InGaAl4P2As4 (Pmm2)

InGaAl4P2As4 was built from GaAl2PAs2 (Imm2; itself made from AlAs by substitution) by making a 1 + 1 superlattice of Ga and In (001) planes (on the ordered crystal's own axes).

Structure relaxed by PBE in the program VASP. Also run on that structure: G0W0@PBE (VASP). Relaxed separately: the machine-learned potential PET-OMAD-S.

Computing times, on virtual CPUs of a shared server
Method | k-points | One run
PBE (VASP) | 6×5×2 | not given
rSCAN (GPAW) | 6×5×2 | 19 min on 4 CPUs
PBE0@PBE (GPAW) | 4×3×1 | 2.3 min on 2 CPUs
G0W0@PBE (VASP) | 3×2×1 | not given
PET-OMAD-S | n/a | under 1 s on 1 CPU
One run is the wall time to compute the 12-atom cell from scratch, at fixed geometry with those k-points, plus any analysis of its bands, orbitals and charges, which differs between methods.

The G0W0@PBE gap is rough, as its k-mesh is coarse. The formation energy's elemental references include orthorhombic P.

data_InGaAl4P2As4
_symmetry_space_group_name_H-M 'Pmm2'
_symmetry_Int_Tables_number 25
_cell_length_a 4.056
_cell_length_b 12.155
_cell_length_c 5.722
_cell_angle_alpha 90
_cell_angle_beta 90
_cell_angle_gamma 90
loop_
_atom_site_label
_atom_site_fract_x
_atom_site_fract_y
_atom_site_fract_z
Al1 0.5 0.3319 0.4957
Al2 0 0.1578 0.9935
P1 0.5 0.5 0.2825
P2 0 0 0.7461
In1 0 0.5 0.0116
Ga1 0.5 0 0.509
As1 0.5 0.1641 0.2445
As2 0 0.323 0.7417

At 0 K, PET-OMAD-S finds no imaginary vibration in a supercell of 48 atoms.

Property | Method and value
Band gap (eV) | PBE gives 1.34, G0W0@PBE gives 2.01
Formation energy (eV/atom) | PBE gives −0.443, PET-OMAD-S gives −0.396
Volume per atom (Å³) | PBE gives 23.51, PET-OMAD-S gives 22.78
Bulk modulus (GPa) | PET-OMAD-S gives 69
Harmonic-mean electron mass (m_e) | PBE gives 0.107
Harmonic-mean hole mass (m_e) | PBE gives 0.22

In PBE the gap is direct in this ordered cell; the valence edge is mainly As p and P p. The hybrid PBE0@PBE in the program GPAW disagrees on the band gap, giving 2.77 eV.